Monoclinic MgPb4SnSe4S2 from first principles

This crystal was derived from MgPb4SnS6 (P2/m; itself made from PbS by substitution) by replacing 66.7% of the S by Se in an ordered pattern.

How was it computed?
We optimised the atoms and lattice with plane-wave PBE in VASP, keeping the symmetry. We then ran GLLB-SC (GPAW) on the result. For comparison we relaxed it with the machine-learned potential PET-OMAD-S.

Computing times, on virtual CPUs of a shared server
Method | k-points | One run
PBE (VASP) | 4×6×3 | not given
GLLB-SC (GPAW) | 4×6×3 | 8 min on 2 CPUs
PET-OMAD-S | n/a | under 1 s on 1 CPU
One run is the wall time to compute the 12-atom cell from scratch, at fixed geometry with those k-points, plus any analysis of its bands, orbitals and charges, which differs between methods.

A machine-learned potential finds that this structure, once disturbed, distorts and gains at least 6 meV per atom. Spin-orbit coupling is left out of the properties listed below, though the crystal holds Pb. The formation energy's elemental references include the S8 molecule.

What does the calculation predict?
Property | Method and value
Band gap (eV) | PBE gives 0.06, GLLB-SC gives 0.46
Formation energy (eV/atom) | PBE gives −0.623, PET-OMAD-S gives −0.627
Volume per atom (Å³) | PBE gives 27.20, PET-OMAD-S gives 25.80
Bulk modulus (GPa) | PET-OMAD-S gives 52

The hybrid HSE06@PBE in the program GPAW has no result, as it needs a gap in the underlying bands, and they have none.

What is known of its stability?
At 0 K, PET-OMAD-S finds no imaginary vibration in a supercell of 24 atoms.

Where are the atoms?
The crystal is monoclinic (P2/m). Its primitive cell in extended XYZ format, in Å:
12
Lattice="0 0.0419 7.3505 4.2508 0 0 0 10.4454 0.0228" pbc="T T T"
Mg 2.125 5.223 0.011
Se 0 0.021 3.675
Se 2.125 0 0
Se 2.125 3.671 2.321
Se 2.125 6.816 5.052
S 0 3.772 6.229
S 0 6.715 1.144
Sn 0 5.244 3.687
Pb 0 8.618 6.213
Pb 0 1.869 1.16
Pb 2.125 8.597 2.428
Pb 2.125 1.89 4.946